Relaxed structures: Cu3Sc3SiSe8

In Cu3Sc3SiSe8, a fraction x of the Sc atoms was replaced by Al. Every composition used one cell of 15 atoms with 3 of these sites, and the atoms and the lattice relaxed.

Cu3Sc3SiSe8 (P-4), relaxed in r2SCAN (VASP):
{"group": "P-4", "cell": {"a": 5.764, "c": 11.135}, "sites": [["Cu", "1a", 0, 0, 0], ["Cu", "2g", 0, 0.5, 0.2623], ["Sc", "1c", 0.5, 0.5, 0], ["Sc", "2g", 0, 0.5, 0.7364], ["Se", "4h", 0.2278, 0.2539, 0.3943], ["Se", "4h", 0.2315, 0.7489, 0.1319], ["Si", "1b", 0, 0, 0.5]]}

Cu3Sc3SiSe8 (P-4), relaxed in PBEsol (GPAW):
{"group": "P-4", "cell": {"a": 5.693, "c": 11.073}, "sites": [["Cu", "1a", 0, 0, 0], ["Cu", "2g", 0, 0.5, 0.2641], ["Sc", "1c", 0.5, 0.5, 0], ["Sc", "2g", 0, 0.5, 0.7374], ["Se", "4h", 0.2283, 0.7482, 0.132], ["Se", "4h", 0.234, 0.2592, 0.3957], ["Si", "1b", 0, 0, 0.5]]}

Cu3Sc2AlSiSe8 (P-4), relaxed in PBEsol (GPAW):
{"group": "P-4", "cell": {"a": 5.631, "c": 11.043}, "sites": [["Al", "1c", 0.5, 0.5, 0], ["Cu", "1a", 0, 0, 0], ["Cu", "2g", 0, 0.5, 0.2597], ["Sc", "2g", 0, 0.5, 0.7429], ["Se", "4h", 0.2346, 0.259, 0.3926], ["Se", "4h", 0.2379, 0.7353, 0.1236], ["Si", "1b", 0, 0, 0.5]]}

Cu3ScAl2SiSe8 (P-4), relaxed in PBEsol (GPAW):
{"group": "P-4", "cell": {"a": 5.571, "c": 10.869}, "sites": [["Al", "2g", 0, 0.5, 0.7344], ["Cu", "1a", 0, 0, 0], ["Cu", "2g", 0, 0.5, 0.2666], ["Sc", "1c", 0.5, 0.5, 0], ["Se", "4h", 0.2391, 0.2392, 0.8608], ["Se", "4h", 0.2532, 0.2553, 0.3942], ["Si", "1b", 0, 0, 0.5]]}

Cu3Al3SiSe8 (P-4), relaxed in r2SCAN (VASP):
{"group": "P-4", "cell": {"a": 5.6, "c": 10.668}, "sites": [["Al", "1c", 0.5, 0.5, 0], ["Al", "2g", 0, 0.5, 0.7421], ["Cu", "1a", 0, 0, 0], ["Cu", "2g", 0, 0.5, 0.2601], ["Se", "4h", 0.2459, 0.7508, 0.6121], ["Se", "4h", 0.2515, 0.2535, 0.8707], ["Si", "1b", 0, 0, 0.5]]}

Cu3Al3SiSe8 (P-4), relaxed in PBEsol (GPAW):
{"group": "P-4", "cell": {"a": 5.559, "c": 10.659}, "sites": [["Al", "1c", 0.5, 0.5, 0], ["Al", "2g", 0, 0.5, 0.7417], ["Cu", "1a", 0, 0, 0], ["Cu", "2g", 0, 0.5, 0.2622], ["Se", "4h", 0.2474, 0.7481, 0.1299], ["Se", "4h", 0.2527, 0.2528, 0.3902], ["Si", "1b", 0, 0, 0.5]]}
